Relaxed structures: SrBiO3

In SrBiO3, one Bi atom in 8 (site 2 of 2) was replaced by Te or Pb. All runs used one cell of 40 atoms, in which the atoms and the lattice relaxed.

SrBiO3 (C2/c), relaxed in r2SCAN:
{"group": "C2/c", "cell": {"a": 10.581, "b": 6.048, "c": 10.328, "beta": 109.21}, "sites": [["Bi", "4c", 0.25, 0.25, 0], ["Bi", "4e", 0, 0.2757, 0.25], ["O", "8f", 0.0786, 0.2312, 0.0648], ["O", "8f", 0.1523, 0.459, 0.8311], ["O", "8f", 0.1758, 0.0266, 0.3733], ["Sr", "8f", 0.1372, 0.204, 0.6312]]}

SrBiO3 (C2/c), relaxed in PBEsol:
{"group": "C2/c", "cell": {"a": 10.555, "b": 6.044, "c": 10.285, "beta": 109.4}, "sites": [["Bi", "4c", 0.25, 0.25, 0], ["Bi", "4e", 0, 0.274, 0.25], ["O", "8f", 0.0765, 0.2282, 0.0636], ["O", "8f", 0.1535, 0.4592, 0.8293], ["O", "8f", 0.1756, 0.0282, 0.371], ["Sr", "8f", 0.1382, 0.2017, 0.6322]]}

SrBiO3 (C2/c), relaxed in r2SCAN+rVV10:
{"group": "C2/c", "cell": {"a": 10.546, "b": 6.02, "c": 10.293, "beta": 109.13}, "sites": [["Bi", "4c", 0.25, 0.25, 0], ["Bi", "4e", 0, 0.2752, 0.25], ["O", "8f", 0.0783, 0.2325, 0.0646], ["O", "8f", 0.1526, 0.4586, 0.8307], ["O", "8f", 0.1756, 0.0278, 0.3736], ["Sr", "8f", 0.1368, 0.2045, 0.6309]]}

Te substituting for Bi (site 2 of 2) in SrBiO3 (C2/c), 1 in 8, relaxed in r2SCAN:
{"group": "C2", "cell": {"a": 10.478, "b": 6.049, "c": 20.063, "beta": 99.97}, "sites": [["Bi", "2a", 0, 0.8496, 0], ["Bi", "4c", 0.1112, 0.8835, 0.3721], ["Bi", "4c", 0.1284, 0.3716, 0.8759], ["Bi", "4c", 0.2397, 0.3912, 0.2487], ["O", "4c", 0.0772, 0.3588, 0.1561], ["O", "4c", 0.0953, 0.8483, 0.6592], ["O", "4c", 0.0999, 0.593, 0.4616], ["O", "4c", 0.1001, 0.1415, 0.4627], ["O", "4c", 0.1117, 0.5855, 0.9586], ["O", "4c", 0.1126, 0.0991, 0.9406], ["O", "4c", 0.126, 0.1435, 0.2987], ["O", "4c", 0.1291, 0.6466, 0.2895], ["O", "4c", 0.1302, 0.3652, 0.5812], ["O", "4c", 0.1462, 0.6446, 0.8121], ["O", "4c", 0.1472, 0.1598, 0.7943], ["O", "4c", 0.1667, 0.8903, 0.0905], ["Sr", "4c", 0.0489, 0.9084, 0.1891], ["Sr", "4c", 0.0652, 0.4111, 0.6937], ["Sr", "4c", 0.1937, 0.33, 0.0587], ["Sr", "4c", 0.1938, 0.8686, 0.5545], ["Te", "2b", 0, 0.3693, 0.5]]}

Te substituting for Bi (site 2 of 2) in SrBiO3 (C2/c), 1 in 8, relaxed in PBEsol:
{"group": "C2", "cell": {"a": 10.442, "b": 6.041, "c": 19.963, "beta": 100.0}, "sites": [["Bi", "2b", 0, 0.6003, 0.5], ["Bi", "4c", 0.1128, 0.6331, 0.8726], ["Bi", "4c", 0.1279, 0.1217, 0.3757], ["Bi", "4c", 0.2414, 0.1412, 0.7488], ["O", "4c", 0.0797, 0.1048, 0.6557], ["O", "4c", 0.0957, 0.5945, 0.1584], ["O", "4c", 0.1018, 0.3441, 0.9614], ["O", "4c", 0.1021, 0.8896, 0.9631], ["O", "4c", 0.1135, 0.335, 0.4596], ["O", "4c", 0.1139, 0.8467, 0.4413], ["O", "4c", 0.1261, 0.896, 0.799], ["O", "4c", 0.1291, 0.3982, 0.789], ["O", "4c", 0.1312, 0.1158, 0.0824], ["O", "4c", 0.1442, 0.3968, 0.3106], ["O", "4c", 0.1445, 0.9096, 0.2928], ["O", "4c", 0.1654, 0.6435, 0.5915], ["Sr", "4c", 0.0495, 0.662, 0.69], ["Sr", "4c", 0.063, 0.1641, 0.1941], ["Sr", "4c", 0.1943, 0.6165, 0.0548], ["Sr", "4c", 0.1944, 0.0771, 0.5582], ["Te", "2a", 0, 0.1191, 0]]}

Te substituting for Bi (site 2 of 2) in SrBiO3 (C2/c), 1 in 8, relaxed in r2SCAN+rVV10:
{"group": "C2", "cell": {"a": 10.433, "b": 6.023, "c": 20.011, "beta": 100.19}, "sites": [["Bi", "2b", 0, 0.6002, 0.5], ["Bi", "4c", 0.1136, 0.6331, 0.8728], ["Bi", "4c", 0.1278, 0.1215, 0.3758], ["Bi", "4c", 0.2414, 0.1408, 0.7489], ["O", "4c", 0.0782, 0.11, 0.6562], ["O", "4c", 0.0943, 0.5979, 0.1591], ["O", "4c", 0.1, 0.3436, 0.9616], ["O", "4c", 0.1004, 0.8912, 0.9628], ["O", "4c", 0.112, 0.3355, 0.4587], ["O", "4c", 0.1122, 0.8487, 0.4407], ["O", "4c", 0.1275, 0.8944, 0.7993], ["O", "4c", 0.1308, 0.1149, 0.0817], ["O", "4c", 0.1308, 0.397, 0.7898], ["O", "4c", 0.1456, 0.3948, 0.3118], ["O", "4c", 0.1459, 0.9094, 0.2941], ["O", "4c", 0.1667, 0.6392, 0.5908], ["Sr", "4c", 0.0503, 0.6576, 0.6894], ["Sr", "4c", 0.0641, 0.1609, 0.1936], ["Sr", "4c", 0.1935, 0.6187, 0.0553], ["Sr", "4c", 0.1937, 0.0809, 0.5589], ["Te", "2a", 0, 0.1193, 0]]}

Pb substituting for Bi (site 2 of 2) in SrBiO3 (C2/c), 1 in 8, relaxed in r2SCAN:
{"group": "C2", "cell": {"a": 10.544, "b": 6.042, "c": 19.854, "beta": 100.81}, "sites": [["Bi", "2b", 0, 0.599, 0.5], ["Bi", "4c", 0.1228, 0.6275, 0.8761], ["Bi", "4c", 0.1251, 0.1233, 0.3745], ["Bi", "4c", 0.2498, 0.1464, 0.75], ["O", "4c", 0.0793, 0.1057, 0.6576], ["O", "4c", 0.0814, 0.6055, 0.1572], ["O", "4c", 0.1072, 0.3533, 0.9443], ["O", "4c", 0.1078, 0.848, 0.9581], ["O", "4c", 0.1117, 0.3337, 0.4589], ["O", "4c", 0.1144, 0.847, 0.4385], ["O", "4c", 0.1355, 0.3991, 0.3098], ["O", "4c", 0.1376, 0.8984, 0.8106], ["O", "4c", 0.1381, 0.9148, 0.2897], ["O", "4c", 0.1392, 0.4088, 0.7943], ["O", "4c", 0.1691, 0.1409, 0.0875], ["O", "4c", 0.1705, 0.6426, 0.5932], ["Pb", "2a", 0, 0.1102, 0], ["Sr", "4c", 0.0543, 0.6668, 0.6918], ["Sr", "4c", 0.0547, 0.1664, 0.1889], ["Sr", "4c", 0.1956, 0.0781, 0.5589], ["Sr", "4c", 0.1963, 0.5889, 0.0581]]}

Pb substituting for Bi (site 2 of 2) in SrBiO3 (C2/c), 1 in 8, relaxed in PBEsol:
{"group": "C2", "cell": {"a": 10.519, "b": 6.037, "c": 19.752, "beta": 100.72}, "sites": [["Bi", "2b", 0, 0.6005, 0.5], ["Bi", "4c", 0.1229, 0.6273, 0.876], ["Bi", "4c", 0.1251, 0.1234, 0.3745], ["Bi", "4c", 0.2498, 0.1459, 0.7499], ["O", "4c", 0.081, 0.1029, 0.6571], ["O", "4c", 0.0827, 0.6027, 0.1567], ["O", "4c", 0.1096, 0.3509, 0.9446], ["O", "4c", 0.1102, 0.8468, 0.9594], ["O", "4c", 0.1137, 0.334, 0.4599], ["O", "4c", 0.1153, 0.8454, 0.4396], ["O", "4c", 0.1344, 0.4007, 0.3087], ["O", "4c", 0.1359, 0.9143, 0.2888], ["O", "4c", 0.1369, 0.9009, 0.8099], ["O", "4c", 0.1374, 0.4099, 0.7928], ["O", "4c", 0.1675, 0.1449, 0.0885], ["O", "4c", 0.169, 0.6456, 0.5937], ["Pb", "2a", 0, 0.1094, 0], ["Sr", "4c", 0.0537, 0.6694, 0.6921], ["Sr", "4c", 0.0539, 0.1696, 0.1896], ["Sr", "4c", 0.1962, 0.076, 0.5584], ["Sr", "4c", 0.1968, 0.5845, 0.0579]]}

Pb substituting for Bi (site 2 of 2) in SrBiO3 (C2/c), 1 in 8, relaxed in r2SCAN+rVV10:
{"group": "C2", "cell": {"a": 10.505, "b": 6.014, "c": 19.804, "beta": 100.9}, "sites": [["Bi", "2a", 0, 0.8489, 0], ["Bi", "4c", 0.1229, 0.8778, 0.3762], ["Bi", "4c", 0.125, 0.3728, 0.8745], ["Bi", "4c", 0.2499, 0.3959, 0.2499], ["O", "4c", 0.0797, 0.3567, 0.1575], ["O", "4c", 0.0816, 0.8566, 0.6571], ["O", "4c", 0.1072, 0.6041, 0.4446], ["O", "4c", 0.108, 0.0993, 0.458], ["O", "4c", 0.1121, 0.5827, 0.9591], ["O", "4c", 0.1141, 0.0953, 0.9383], ["O", "4c", 0.1356, 0.6496, 0.8099], ["O", "4c", 0.1375, 0.165, 0.7894], ["O", "4c", 0.1379, 0.149, 0.3105], ["O", "4c", 0.1391, 0.6586, 0.2943], ["O", "4c", 0.1687, 0.3898, 0.5875], ["O", "4c", 0.1703, 0.8911, 0.0933], ["Pb", "2b", 0, 0.3612, 0.5], ["Sr", "4c", 0.0547, 0.9158, 0.1918], ["Sr", "4c", 0.0549, 0.4157, 0.6887], ["Sr", "4c", 0.1954, 0.3279, 0.059], ["Sr", "4c", 0.1962, 0.8412, 0.5583]]}
